Crystal record: GaB5N5P (Cm)

This crystal was modelled from AlB5N5P (Cm; itself made from BN by substitution) by replacing Al by Ga.

PBE+D3(BJ): plane-wave DFT (VASP), gave the structure
PET-MAD-S 1.6+D3(BJ): machine-learned potential, relaxed for itself

Computing times, on virtual CPUs of a shared server
Method | k-points | One run
PBE+D3(BJ) (VASP) | 9×9×9 | 2.8 min on 12 CPUs
r2SCAN+D3(BJ) (VASP) | 9×9×9 | 10 min on 16 CPUs
PET-MAD-S 1.6+D3(BJ) | n/a | under 1 s on 1 CPU
One run is the wall time to compute the 12-atom cell from scratch, at fixed geometry with those k-points, plus any analysis of its bands, orbitals and charges, which differs between methods.

A machine-learned potential finds that this structure, once disturbed, distorts and gains at least 8 meV per atom. The formation energy's elemental references include orthorhombic P.

The crystal is monoclinic (Cm). Its primitive cell in POSCAR format:
GaB5N5P
1.0
0 -2.4989 0
6.5697 1.2495 0.3877
1.3898 1.2495 8.8243
B N Ga P
5 5 1 1
Direct
0.7125 0.9124 0.5126
0.3183 0.6958 0.9408
0.0442 0.5816 0.5067
0.7202 0.3739 0.0665
0.3769 0.248 0.5059
0.8485 0.7967 0.9003
0.2688 0.0245 0.5131
0.2546 0.4794 0.0298
0.6007 0.6919 0.5095
0.9318 0.3605 0.5032
0.9825 0.0946 0.8704
0.6076 0.0742 0.1411

At 0 K, PET-MAD-S 1.6+D3(BJ) finds it unstable, with imaginary vibration in a supercell of 48 atoms (down to 243i cm⁻¹).

Property | PBE+D3(BJ) | PET-MAD-S 1.6+D3(BJ)
Formation energy (eV/atom) | −0.884 | −0.999
Volume per atom (Å³) | 11.96 | 12.03
Bulk modulus (GPa) | n/a | 79

It has no band gap in PBE+D3(BJ).